Relaxed structures: ScHfZn2

Films of ScHfZn2 with (110) faces were cut to different thicknesses. Each has the bulk's composition, and bare surfaces. The in-plane lattice was held at the bulk's, and all atoms relaxed.

ScHfZn2 (Fm-3m), relaxed in PBEsol:
{"group": "Fm-3m", "cell": {"a": 6.551}, "sites": [["Hf", "4b", 0, 0, 0.5], ["Sc", "4a", 0, 0, 0], ["Zn", "8c", 0.25, 0.25, 0.25]]}

The (110) surface of ScHfZn2 (Fm-3m), 4.6 Å film, relaxed in r2SCAN:
8
Lattice="4.6695 0 0 0 6.6036 0 0 0 15.3162" pbc="T T F"
Sc 2.335 3.302 6.063
Zn 0 1.276 6.322
Zn 0 5.327 6.322
Hf 2.335 0 7.242
Hf 0 3.302 8.074
Zn 2.335 2.026 8.994
Zn 2.335 4.578 8.994
Sc 0 0 9.253

The (110) surface of ScHfZn2 (Fm-3m), 4.6 Å film, relaxed in PBEsol:
8
Lattice="4.6323 0 0 0 6.5511 0 0 0 15.3162" pbc="T T F"
Sc 2.316 3.276 6.115
Zn 0 1.276 6.335
Zn 0 5.275 6.335
Hf 2.316 0 7.229
Hf 0 3.276 8.087
Zn 2.316 1.999 8.981
Zn 2.316 4.552 8.981
Sc 0 0 9.201

The (110) surface of ScHfZn2 (Fm-3m), 6.9 Å film, relaxed in r2SCAN:
12
Lattice="4.6695 0 0 0 6.6036 0 0 0 17.6325" pbc="T T F"
Sc 2.335 3.302 6.369
Zn 0 1.6 6.502
Zn 0 5.004 6.502
Hf 2.335 0 6.624
Sc 0 0 8.816
Zn 2.335 1.749 8.816
Hf 0 3.302 8.816
Zn 2.335 4.855 8.816
Hf 2.335 0 11.009
Zn 0 1.6 11.13
Zn 0 5.004 11.13
Sc 2.335 3.302 11.264

The (110) surface of ScHfZn2 (Fm-3m), 6.9 Å film, relaxed in PBEsol:
12
Lattice="4.6323 0 0 0 6.5511 0 0 0 17.6325" pbc="T T F"
Sc 2.316 3.276 6.414
Zn 0 1.596 6.517
Zn 0 4.955 6.517
Hf 2.316 0 6.645
Sc 0 0 8.816
Zn 2.316 1.729 8.816
Hf 0 3.276 8.816
Zn 2.316 4.822 8.816
Hf 2.316 0 10.987
Zn 0 1.596 11.115
Zn 0 4.955 11.115
Sc 2.316 3.276 11.219

The (110) surface of ScHfZn2 (Fm-3m), 9.3 Å film, relaxed in r2SCAN:
16
Lattice="4.6695 0 0 0 6.6036 0 0 0 19.9487" pbc="T T F"
Sc 2.335 3.302 6.412
Hf 2.335 0 6.499
Zn 0 1.507 6.522
Zn 0 5.097 6.522
Hf 0 3.302 8.725
Zn 2.335 1.605 8.806
Zn 2.335 4.999 8.806
Sc 0 0 8.932
Sc 2.335 3.302 11.017
Zn 0 1.697 11.143
Zn 0 4.907 11.143
Hf 2.335 0 11.223
Zn 2.335 1.795 13.426
Hf 0 3.302 13.449
Zn 2.335 4.808 13.426
Sc 0 0 13.537

The (110) surface of ScHfZn2 (Fm-3m), 9.3 Å film, relaxed in PBEsol:
16
Lattice="4.6323 0 0 0 6.5511 0 0 0 19.9487" pbc="T T F"
Hf 2.316 0 6.524
Sc 2.316 3.276 6.458
Zn 0 1.502 6.551
Zn 0 5.049 6.551
Zn 2.316 1.594 8.811
Hf 0 3.276 8.75
Zn 2.316 4.958 8.811
Sc 0 0 8.936
Sc 2.316 3.276 11.013
Zn 0 1.682 11.138
Zn 0 4.869 11.138
Hf 2.316 0 11.198
Zn 2.316 1.774 13.397
Hf 0 3.276 13.424
Zn 2.316 4.778 13.397
Sc 0 0 13.491
